Crystal record: RhCu2Ag2 (C2/m)

RhCu2Ag2 was modelled from RhCu4 (I4/m) by replacing 50% of the Cu by Ag in an ordered pattern.

How was it computed?
Structure relaxed by r2SCAN in our DFT code. Relaxed separately: the hybrid HSE06 (our DFT code), PBEsol (our DFT code) and the machine-learned potential MACE-MPA-0.

Computing times, on virtual CPUs of a shared AMD EPYC server
Method | k-points | One run
r2SCAN (our DFT code) | 11×11×11 | 2.4 min on 1 CPU
PBEsol (our DFT code) | 11×11×11 | 82 s on 1 CPU
OFR2 (VASP) | 11×11×11 | not given
r2SCAN (our DFT code, second run) | 11×11×11 | 84 s on 1 CPU
HSE06 (our DFT code) | 9×9×9 | 47 s on 8 CPUs
HSE12s (our DFT code) | 9×9×9 | 38 s on 8 CPUs
MACE-MPA-0 | n/a | under 1 s on 1 CPU
One run is the wall time to compute the 5-atom cell from scratch, at fixed geometry with those k-points, plus any analysis of its bands, orbitals and charges, which differs between methods.

HSE06 tends to make a metal's bands too wide and its moments too large, so a GGA is often nearer to measurement. The density of states is a broadened average over interpolated bands, and can be 20% or more from the value at the Fermi level itself.

Where are the atoms?
Monoclinic, C2/m (No. 12), with a = 8.360 Å, b = 3.874 Å, c = 5.961 Å, β = 132.2°
Ag 4i (0.202, 0, 0.610)
Cu 4i (0.393, 0, 0.186)
Rh 2a (0, 0, 0)

What is known of its stability?
At 0 K, r2SCAN finds no imaginary vibration at the zone centre. In r2SCAN it is unstable against its elements.

What does the calculation predict?
Property | r2SCAN | HSE06 | PBEsol | MACE-MPA-0
Formation energy (eV/atom) | 0.169 | 0.140 | 0.173 | 0.159
Volume per atom (Å³) | 14.31 | 14.62 | 13.98 | 14.93
Bulk modulus (GPa) | n/a | 125 | 159 | 118
Density of states within 0.4 eV of E_F (states/eV per atom) | 0.56 | 0.30 | 0.65 | n/a
Shear modulus (GPa) | n/a | 33 | 40 | 31
Debye temperature from elasticity (K) | n/a | 247 | 270 | 241

It has no band gap in r2SCAN. It has none in HSE06 or HSE12s either.